PbGeTi2O6 (P4/mmm)

PbGeTi2O6 was derived from PbSnZr2O6 (Pmmm; itself made from PbTiO3 by substitution) by replacing Zr by Ti, then replacing Sn by Ge.

Structure relaxed by PBEsol in our DFT code. Also run on that structure: the hybrid HSE06 (VASP) and PBE+U (VASP; U = 4.2 eV on Ti d, U = 4 eV on Mn d). Relaxed separately: the machine-learned potential MACE-MPA-0.

Computing times, on virtual CPUs of a shared Intel Xeon (Granite Rapids) server
Method | k-points | One run
PBEsol (our DFT code) | 7×7×3 | 9.9 s on 1 CPU
PBE+U (VASP) | 7×7×3 | not given
r2SCAN (VASP) | 7×7×3 | not given
HSE06 (VASP) | 4×4×2 | not given
MACE-MPA-0 | n/a | under 1 s on 1 CPU
One run is the wall time to compute the 10-atom cell from scratch, at fixed geometry with those k-points, plus any analysis of its bands, orbitals and charges, which differs between methods.

A machine-learned potential finds that this structure, once disturbed, distorts and gains at least 143 meV per atom. Spin-orbit coupling is left out of the properties listed below, though the crystal holds Pb.

{"space_group": "P4/mmm (No. 123)", "abc_angstrom": [3.88, 3.88, 7.751], "angles": [90, 90, 90], "sites": [["O", "1c", 0.5, 0.5, 0], ["O", "4i", 0, 0.5, 0.2411], ["O", "1d", 0.5, 0.5, 0.5], ["Ti", "2h", 0.5, 0.5, 0.2443], ["Ge", "1a", 0, 0, 0], ["Pb", "1b", 0, 0, 0.5]]}

Ti has 6 O at 1.89 to 1.98 Å.

Property | Method and value
Band gap (eV) | PBEsol gives 1.79, HSE06 gives 2.96, PBE+U gives 2.30
Formation energy (eV/atom) | PBEsol gives −2.216
Volume per atom (Å³) | PBEsol gives 11.67, MACE-MPA-0 gives 12.19
Bulk modulus (GPa) | PBEsol gives 193, MACE-MPA-0 gives 166
Harmonic-mean electron mass (m_e) | PBE+U gives 0.282
Harmonic-mean hole mass (m_e) | PBEsol gives 0.41, PBE+U gives 0.44

In PBEsol the gap is nearly direct; the valence edge is mainly O p; the conduction edge is mainly Ti d.

At 0 K, PBEsol finds it unstable, with imaginary vibration at the zone centre (down to 208i cm⁻¹).